Relaxed structures: Cd2Si2As3Br3

In Cd2Si2As3Br3, every Br atom was replaced by Cl or I. Each began in the structure of Cd2Si2As3Br3, and the atoms and the lattice relaxed within its symmetry.

Cd2Si2As3I3 (Cm), held on the lattice of Cd2Si2As3Br3, relaxed in rev-vdW-DF2 (VASP):
{"group": "Cm", "cell": {"a": 19.692, "b": 3.712, "c": 6.604, "beta": 98.38}, "sites": [["As", "2a", 0.0101, 0, 0.0117], ["As", "2a", 0.0175, 0.5, 0.4957], ["As", "2a", 0.1552, 0.5, 0.9028], ["Cd", "2a", 0.4182, 0.5, 0.2941], ["Cd", "2a", 0.422, 0, 0.8054], ["I", "2a", 0.1732, 0, 0.4024], ["I", "2a", 0.3142, 0, 0.0803], ["I", "2a", 0.3252, 0.5, 0.593], ["Si", "2a", 0.0815, 0.5, 0.1808], ["Si", "2a", 0.0828, 0, 0.7339]]}
